Relaxed structures: TiWRu3Co3

Biaxial strain was applied to TiWRu3Co3 in the (100) plane. Positive strain is tensile. The atoms and the rest of the lattice relaxed, so that the only stress is the imposed one.

TiWRu3Co3 (P-4m2), relaxed in PBEsol (VASP):
{"group": "P-4m2", "cell": {"a": 3.689, "c": 7.354}, "sites": [["Co", "1b", 0.5, 0.5, 0], ["Co", "2g", 0, 0.5, 0.7615], ["Ru", "1c", 0.5, 0.5, 0.5], ["Ru", "2g", 0, 0.5, 0.2435], ["Ti", "1d", 0, 0, 0.5], ["W", "1a", 0, 0, 0]]}

TiWRu3Co3 (P-4m2), -1% biaxial strain in the (100) plane, relaxed in r2SCAN (VASP):
{"group": "Pmm2", "cell": {"a": 3.673, "b": 3.756, "c": 7.317}, "sites": [["Co", "1b", 0, 0.5, 0.7626], ["Co", "1c", 0.5, 0, 0.2378], ["Co", "1d", 0.5, 0.5, 0.9999], ["Ru", "1b", 0, 0.5, 0.2426], ["Ru", "1c", 0.5, 0, 0.7571], ["Ru", "1d", 0.5, 0.5, 0.4997], ["Ti", "1a", 0, 0, 0.4996], ["W", "1a", 0, 0, 0.0006]]}

TiWRu3Co3 (P-4m2), -1% biaxial strain in the (100) plane, relaxed in PBEsol (VASP):
{"group": "Pmm2", "cell": {"a": 3.652, "b": 3.734, "c": 7.28}, "sites": [["Co", "1b", 0, 0.5, 0.7614], ["Co", "1c", 0.5, 0, 0.2391], ["Co", "1d", 0.5, 0.5, 0.9999], ["Ru", "1b", 0, 0.5, 0.2435], ["Ru", "1c", 0.5, 0, 0.756], ["Ru", "1d", 0.5, 0.5, 0.5], ["Ti", "1a", 0, 0, 0.4995], ["W", "1a", 0, 0, 0.0005]]}

TiWRu3Co3 (P-4m2), +1% biaxial strain in the (100) plane, relaxed in r2SCAN (VASP):
{"group": "Pmm2", "cell": {"a": 3.664, "b": 3.748, "c": 7.464}, "sites": [["Co", "1b", 0, 0.5, 0.7631], ["Co", "1c", 0.5, 0, 0.2372], ["Co", "1d", 0.5, 0.5, 0.9999], ["Ru", "1b", 0, 0.5, 0.2418], ["Ru", "1c", 0.5, 0, 0.7581], ["Ru", "1d", 0.5, 0.5, 0.4996], ["Ti", "1a", 0, 0, 0.4996], ["W", "1a", 0, 0, 0.0006]]}

TiWRu3Co3 (P-4m2), +1% biaxial strain in the (100) plane, relaxed in PBEsol (VASP):
{"group": "Pmm2", "cell": {"a": 3.643, "b": 3.726, "c": 7.428}, "sites": [["Co", "1b", 0, 0.5, 0.7619], ["Co", "1c", 0.5, 0, 0.2385], ["Co", "1d", 0.5, 0.5, 0], ["Ru", "1b", 0, 0.5, 0.2429], ["Ru", "1c", 0.5, 0, 0.7568], ["Ru", "1d", 0.5, 0.5, 0.4998], ["Ti", "1a", 0, 0, 0.4995], ["W", "1a", 0, 0, 0.0005]]}

TiWRu3Co3 (P-4m2), +2% biaxial strain in the (100) plane, relaxed in r2SCAN (VASP):
{"group": "Pmm2", "cell": {"a": 3.618, "b": 3.785, "c": 7.538}, "sites": [["Co", "1b", 0, 0.5, 0.7634], ["Co", "1c", 0.5, 0, 0.2373], ["Co", "1d", 0.5, 0.5, 0.9998], ["Ru", "1b", 0, 0.5, 0.2412], ["Ru", "1c", 0.5, 0, 0.7586], ["Ru", "1d", 0.5, 0.5, 0.4992], ["Ti", "1a", 0, 0, 0.4993], ["W", "1a", 0, 0, 0.0011]]}

TiWRu3Co3 (P-4m2), +2% biaxial strain in the (100) plane, relaxed in PBEsol (VASP):
{"group": "Pmm2", "cell": {"a": 3.597, "b": 3.763, "c": 7.501}, "sites": [["Co", "1b", 0, 0.5, 0.7623], ["Co", "1c", 0.5, 0, 0.2386], ["Co", "1d", 0.5, 0.5, 0.9999], ["Ru", "1b", 0, 0.5, 0.2422], ["Ru", "1c", 0.5, 0, 0.7571], ["Ru", "1d", 0.5, 0.5, 0.4997], ["Ti", "1a", 0, 0, 0.4991], ["W", "1a", 0, 0, 0.0011]]}

TiWRu3Co3 (P-4m2), +2% biaxial strain in the (100) plane, other dimensions held, relaxed in r2SCAN (VASP):
{"group": "Pmm2", "cell": {"a": 3.71, "b": 3.785, "c": 7.538}, "sites": [["Co", "1b", 0, 0.5, 0.7641], ["Co", "1c", 0.5, 0, 0.2362], ["Co", "1d", 0.5, 0.5, 0], ["Ru", "1b", 0, 0.5, 0.2409], ["Ru", "1c", 0.5, 0, 0.7592], ["Ru", "1d", 0.5, 0.5, 0.4995], ["Ti", "1a", 0, 0, 0.4997], ["W", "1a", 0, 0, 0.0005]]}

TiWRu3Co3 (P-4m2), +2% biaxial strain in the (100) plane, other dimensions held, relaxed in PBEsol (VASP):
{"group": "Pmm2", "cell": {"a": 3.689, "b": 3.763, "c": 7.501}, "sites": [["Co", "1b", 0, 0.5, 0.7629], ["Co", "1c", 0.5, 0, 0.2374], ["Co", "1d", 0.5, 0.5, 0], ["Ru", "1b", 0, 0.5, 0.2421], ["Ru", "1c", 0.5, 0, 0.7578], ["Ru", "1d", 0.5, 0.5, 0.4997], ["Ti", "1a", 0, 0, 0.4997], ["W", "1a", 0, 0, 0.0005]]}
